Ca2Ga6SiGe (Amm2)

This crystal was derived from BaGa3Si (I4mm) by making a 1 + 1 superlattice of Si and Ge (110) planes (on the ordered crystal's own axes), then replacing Ba by Ca.

Structure relaxed by r2SCAN in the program VASP. Relaxed separately: the machine-learned potential PET-OMat-S.

Computing times, on virtual CPUs of a shared AMD EPYC server
Method | k-points | One run
r2SCAN (VASP) | 5×5×5 | not given
r2SCAN (GPAW) | 5×5×5 | 4.5 min on 2 CPUs
MS0 (VASP) | 5×5×5 | not given
PET-OMat-S | n/a | under 1 s on 1 CPU
One run is the wall time to compute the 10-atom cell from scratch, at fixed geometry with those k-points, plus any analysis of its bands, orbitals and charges, which differs between methods.

The density of states is a broadened average over interpolated bands, and can be 20% or more from the value at the Fermi level itself.

The crystal is orthorhombic (Amm2). Its primitive cell in extended XYZ format, in Å:
10
Lattice="5.9282 -0.0636 0 -2.4785 5.3856 0 0 0 6.3356" pbc="T T T"
Ge 2.735 2.006 0
Si -1.472 4.733 3.168
Ga 0.669 3.345 0
Ga 4.905 0.6 3.168
Ga -1.239 2.729 1.615
Ga 0.452 5.339 4.721
Ga 0.452 5.339 1.615
Ga -1.239 2.729 4.721
Ca 5.919 -0.057 0
Ca 1.76 2.638 3.168

Property | Method and value
Formation energy (eV/atom) | r2SCAN gives −0.324, PET-OMat-S gives −0.283
Volume per atom (Å³) | r2SCAN gives 20.13, PET-OMat-S gives 20.78
Density of states within 0.4 eV of E_F (states/eV per atom) | r2SCAN gives 0.25

It has no band gap in r2SCAN, and the states at the Fermi level are mainly Ga p and Ga s.

At 0 K, PET-OMat-S finds almost no stiffness against one strain.